Relaxed structures: Pt2NiCd

Biaxial strain was applied to Pt2NiCd in the (010) plane. Positive strain is tensile. Indices refer to the conventional cell of the ordered crystal (C2/m). On the hexagonal axes of the simpler crystal in which Ni and Cd aren't told apart, (010) is of the type {11-20}. The atoms and the rest of the lattice relaxed, so that the only stress is the imposed one.

Pt2NiCd (C2/m), relaxed in revTPSS (VASP):
{"group": "C2/m", "cell": {"a": 9.117, "b": 2.786, "c": 4.743, "beta": 101.96}, "sites": [["Cd", "2a", 0, 0, 0], ["Ni", "2d", 0, 0.5, 0.5], ["Pt", "4i", 0.2422, 0, 0.7376]]}

Pt2NiCd (C2/m), relaxed in PBE (SIESTA):
{"group": "C2/m", "cell": {"a": 9.196, "b": 2.841, "c": 4.814, "beta": 102.36}, "sites": [["Cd", "2a", 0, 0, 0], ["Ni", "2d", 0, 0.5, 0.5], ["Pt", "4i", 0.2414, 0, 0.7369]]}

Pt2NiCd (C2/m), -0.5% biaxial strain in the (010) plane, relaxed in LDA (VASP):
{"group": "C2/m", "cell": {"a": 9.012, "b": 2.786, "c": 4.692, "beta": 102.23}, "sites": [["Cd", "2a", 0, 0, 0], ["Ni", "2d", 0, 0.5, 0.5], ["Pt", "4i", 0.2417, 0, 0.7374]]}

Pt2NiCd (C2/m), -0.5% biaxial strain in the (010) plane, relaxed in PBE (SIESTA):
{"group": "C2/m", "cell": {"a": 9.151, "b": 2.858, "c": 4.79, "beta": 102.36}, "sites": [["Cd", "2a", 0, 0, 0], ["Ni", "2d", 0, 0.5, 0.5], ["Pt", "4i", 0.2418, 0, 0.7368]]}

Pt2NiCd (C2/m), +0.5% biaxial strain in the (010) plane, relaxed in LDA (VASP):
{"group": "C2/m", "cell": {"a": 9.102, "b": 2.756, "c": 4.739, "beta": 102.23}, "sites": [["Cd", "2a", 0, 0, 0], ["Ni", "2d", 0, 0.5, 0.5], ["Pt", "4i", 0.2413, 0, 0.7375]]}

Pt2NiCd (C2/m), +0.5% biaxial strain in the (010) plane, relaxed in PBE (SIESTA):
{"group": "C2/m", "cell": {"a": 9.243, "b": 2.825, "c": 4.838, "beta": 102.36}, "sites": [["Cd", "2a", 0, 0, 0], ["Ni", "2d", 0, 0.5, 0.5], ["Pt", "4i", 0.2411, 0, 0.737]]}

Pt2NiCd (C2/m), +1% biaxial strain in the (010) plane, relaxed in LDA (VASP):
{"group": "C2/m", "cell": {"a": 9.147, "b": 2.744, "c": 4.762, "beta": 102.23}, "sites": [["Cd", "2a", 0, 0, 0], ["Ni", "2d", 0, 0.5, 0.5], ["Pt", "4i", 0.241, 0, 0.7374]]}

Pt2NiCd (C2/m), +1% biaxial strain in the (010) plane, relaxed in revTPSS (VASP):
{"group": "C2/m", "cell": {"a": 9.209, "b": 2.76, "c": 4.79, "beta": 101.98}, "sites": [["Cd", "2a", 0, 0, 0], ["Ni", "2d", 0, 0.5, 0.5], ["Pt", "4i", 0.2418, 0, 0.7377]]}

Pt2NiCd (C2/m), +1% biaxial strain in the (010) plane, relaxed in PBE (SIESTA):
{"group": "C2/m", "cell": {"a": 9.289, "b": 2.812, "c": 4.862, "beta": 102.36}, "sites": [["Cd", "2a", 0, 0, 0], ["Ni", "2d", 0, 0.5, 0.5], ["Pt", "4i", 0.2409, 0, 0.7369]]}

Pt2NiCd (C2/m), +1% biaxial strain in the (010) plane, other dimensions held, relaxed in LDA (VASP):
{"group": "C2/m", "cell": {"a": 9.147, "b": 2.77, "c": 4.762, "beta": 102.23}, "sites": [["Cd", "2a", 0, 0, 0], ["Ni", "2d", 0, 0.5, 0.5], ["Pt", "4i", 0.2412, 0, 0.7372]]}

Pt2NiCd (C2/m), +1% biaxial strain in the (010) plane, other dimensions held, relaxed in PBE (SIESTA):
{"group": "C2/m", "cell": {"a": 9.289, "b": 2.841, "c": 4.862, "beta": 102.36}, "sites": [["Cd", "2a", 0, 0, 0], ["Ni", "2d", 0, 0.5, 0.5], ["Pt", "4i", 0.2409, 0, 0.7365]]}
